Relaxed structures: HfAuAg

In HfAuAg, every Au atom was replaced by Ni or Cu. Each began in the structure of HfAuAg, and the atoms and the lattice relaxed within its symmetry.

HfAuAg (I4mm), relaxed in AM05 (VASP):
{"group": "I4mm", "cell": {"a": 3.499, "c": 8.71}, "sites": [["Ag", "2a", 0, 0, 0.6728], ["Au", "2a", 0, 0, 0.3345], ["Hf", "2a", 0, 0, 0.0002]]}

HfAuAg (I4mm), relaxed in LAK (VASP):
{"group": "I4mm", "cell": {"a": 3.587, "c": 8.988}, "sites": [["Ag", "2a", 0, 0, 0.6721], ["Au", "2a", 0, 0, 0.3366], ["Hf", "2a", 0, 0, 0.9988]]}

HfAuAg (I4mm), relaxed in vdW-DF-C09 (SIESTA):
{"group": "I4mm", "cell": {"a": 3.498, "c": 8.817}, "sites": [["Ag", "2a", 0, 0, 0.6724], ["Au", "2a", 0, 0, 0.3347], ["Hf", "2a", 0, 0, 0.0003]]}

HfNiAg (I4mm), relaxed in PBEsol (our DFT code):
{"group": "I4mm", "cell": {"a": 3.312, "c": 8.671}, "sites": [["Ag", "2a", 0, 0, 0.674], ["Hf", "2a", 0, 0, 0.988], ["Ni", "2a", 0, 0, 0.3454]]}

HfNiAg (I4mm), relaxed in AM05 (VASP):
{"group": "I4mm", "cell": {"a": 3.303, "c": 8.655}, "sites": [["Ag", "2a", 0, 0, 0.6739], ["Hf", "2a", 0, 0, 0.988], ["Ni", "2a", 0, 0, 0.3454]]}

HfNiAg (I4mm), relaxed in BEEF-vdW (VASP):
{"group": "I4mm", "cell": {"a": 3.358, "c": 8.937}, "sites": [["Ag", "2a", 0, 0, 0.6739], ["Hf", "2a", 0, 0, 0.986], ["Ni", "2a", 0, 0, 0.3476]]}

HfNiAg (I4mm), relaxed in LAK (VASP):
{"group": "I4mm", "cell": {"a": 3.364, "c": 9.04}, "sites": [["Ag", "2a", 0, 0, 0.674], ["Hf", "2a", 0, 0, 0.9847], ["Ni", "2a", 0, 0, 0.3487]]}

HfNiAg (I4mm), relaxed in vdW-DF-C09 (SIESTA):
{"group": "I4mm", "cell": {"a": 3.298, "c": 8.748}, "sites": [["Ag", "2a", 0, 0, 0.6747], ["Hf", "2a", 0, 0, 0.9872], ["Ni", "2a", 0, 0, 0.3455]]}

HfCuAg (I4mm), relaxed in PBEsol (our DFT code):
{"group": "I4mm", "cell": {"a": 3.348, "c": 8.727}, "sites": [["Ag", "2a", 0, 0, 0.6799], ["Cu", "2a", 0, 0, 0.3315], ["Hf", "2a", 0, 0, 0.996]]}

HfCuAg (I4mm), relaxed in AM05 (VASP):
{"group": "I4mm", "cell": {"a": 3.341, "c": 8.72}, "sites": [["Ag", "2a", 0, 0, 0.6799], ["Cu", "2a", 0, 0, 0.3314], ["Hf", "2a", 0, 0, 0.9961]]}

HfCuAg (I4mm), relaxed in BEEF-vdW (VASP):
{"group": "I4mm", "cell": {"a": 3.402, "c": 8.983}, "sites": [["Ag", "2a", 0, 0, 0.6794], ["Cu", "2a", 0, 0, 0.3332], ["Hf", "2a", 0, 0, 0.9948]]}

HfCuAg (I4mm), relaxed in LAK (VASP):
{"group": "I4mm", "cell": {"a": 3.414, "c": 9.046}, "sites": [["Ag", "2a", 0, 0, 0.6798], ["Cu", "2a", 0, 0, 0.3335], ["Hf", "2a", 0, 0, 0.9941]]}

HfCuAg (I4mm), relaxed in vdW-DF-C09 (SIESTA):
{"group": "I4mm", "cell": {"a": 3.331, "c": 8.814}, "sites": [["Ag", "2a", 0, 0, 0.6801], ["Cu", "2a", 0, 0, 0.3319], ["Hf", "2a", 0, 0, 0.9954]]}

HfCuAg (I4mm), held on the lattice of HfAuAg, relaxed in r2SCAN (our DFT code):
{"group": "I4mm", "cell": {"a": 3.537, "c": 8.793}, "sites": [["Ag", "2a", 0, 0, 0.6764], ["Cu", "2a", 0, 0, 0.3349], ["Hf", "2a", 0, 0, 0.9961]]}

HfCuAg (I4mm), held on the lattice of HfAuAg, relaxed in PBEsol (our DFT code):
{"group": "I4mm", "cell": {"a": 3.511, "c": 8.724}, "sites": [["Ag", "2a", 0, 0, 0.6764], ["Cu", "2a", 0, 0, 0.3344], ["Hf", "2a", 0, 0, 0.9967]]}

HfCuAg (I4mm), held on the lattice of HfAuAg, relaxed in AM05 (VASP):
{"group": "I4mm", "cell": {"a": 3.499, "c": 8.71}, "sites": [["Ag", "2a", 0, 0, 0.6765], ["Cu", "2a", 0, 0, 0.3341], ["Hf", "2a", 0, 0, 0.9968]]}

HfCuAg (I4mm), held on the lattice of HfAuAg, relaxed in BEEF-vdW (VASP):
{"group": "I4mm", "cell": {"a": 3.57, "c": 8.957}, "sites": [["Ag", "2a", 0, 0, 0.6757], ["Cu", "2a", 0, 0, 0.3362], ["Hf", "2a", 0, 0, 0.9955]]}

HfCuAg (I4mm), held on the lattice of HfAuAg, relaxed in LAK (VASP):
{"group": "I4mm", "cell": {"a": 3.587, "c": 8.989}, "sites": [["Ag", "2a", 0, 0, 0.6766], ["Cu", "2a", 0, 0, 0.3358], ["Hf", "2a", 0, 0, 0.995]]}

HfCuAg (I4mm), held on the lattice of HfAuAg, relaxed in vdW-DF-C09 (SIESTA):
{"group": "I4mm", "cell": {"a": 3.498, "c": 8.817}, "sites": [["Ag", "2a", 0, 0, 0.6769], ["Cu", "2a", 0, 0, 0.3345], ["Hf", "2a", 0, 0, 0.9961]]}
